Relaxed structures: SrHOCl

In SrHOCl, every Cl atom was replaced by Br or I. Each began in the structure of SrHOCl, and the atoms and the lattice relaxed within its symmetry.

SrHOCl (P63mc), relaxed in r2SCAN+D3(BJ) (our DFT code):
{"group": "P6_3mc", "cell": {"a": 4.132, "c": 9.875}, "sites": [["Cl", "2b", "1/3", "2/3", 0.3118], ["H", "2a", 0, 0, 0.1643], ["O", "2a", 0, 0, 0.0666], ["Sr", "2b", "1/3", "2/3", 0.9999]]}

SrHOCl (P63mc), relaxed in SCAN+rVV10 (VASP):
{"group": "P6_3mc", "cell": {"a": 4.128, "c": 9.851}, "sites": [["Cl", "2b", "1/3", "2/3", 0.3108], ["H", "2a", 0, 0, 0.1654], ["O", "2a", 0, 0, 0.0671], ["Sr", "2b", "1/3", "2/3", 0.9993]]}

SrHOBr (P63mc), relaxed in SCAN+rVV10 (VASP):
{"group": "P6_3mc", "cell": {"a": 4.169, "c": 10.504}, "sites": [["Br", "2b", "1/3", "2/3", 0.3111], ["H", "2a", 0, 0, 0.1592], ["O", "2a", 0, 0, 0.0668], ["Sr", "2b", "1/3", "2/3", 0.0056]]}

SrHOI (P63mc), relaxed in r2SCAN+D3(BJ) (our DFT code):
{"group": "P6_3mc", "cell": {"a": 4.252, "c": 11.431}, "sites": [["H", "2a", 0, 0, 0.1504], ["I", "2b", "1/3", "2/3", 0.3124], ["O", "2a", 0, 0, 0.0656], ["Sr", "2b", "1/3", "2/3", 0.0142]]}

SrHOI (P63mc), relaxed in SCAN+rVV10 (VASP):
{"group": "P6_3mc", "cell": {"a": 4.249, "c": 11.439}, "sites": [["H", "2a", 0, 0, 0.151], ["I", "2b", "1/3", "2/3", 0.3118], ["O", "2a", 0, 0, 0.066], ["Sr", "2b", "1/3", "2/3", 0.0138]]}

SrHOBr (P63mc), held on the lattice of SrHOCl, relaxed in r2SCAN (our DFT code):
{"group": "P6_3mc", "cell": {"a": 4.152, "c": 9.942}, "sites": [["Br", "2b", "1/3", "2/3", 0.3097], ["H", "2a", 0, 0, 0.1627], ["O", "2a", 0, 0, 0.0657], ["Sr", "2b", "1/3", "2/3", 0.0045]]}

SrHOBr (P63mc), held on the lattice of SrHOCl, relaxed in r2SCAN+D3(BJ) (our DFT code):
{"group": "P6_3mc", "cell": {"a": 4.132, "c": 9.876}, "sites": [["Br", "2b", "1/3", "2/3", 0.3091], ["H", "2a", 0, 0, 0.1636], ["O", "2a", 0, 0, 0.0659], ["Sr", "2b", "1/3", "2/3", 0.004]]}

SrHOBr (P63mc), held on the lattice of SrHOCl, relaxed in SCAN+rVV10 (VASP):
{"group": "P6_3mc", "cell": {"a": 4.128, "c": 9.851}, "sites": [["Br", "2b", "1/3", "2/3", 0.3084], ["H", "2a", 0, 0, 0.1646], ["O", "2a", 0, 0, 0.0663], ["Sr", "2b", "1/3", "2/3", 0.0033]]}
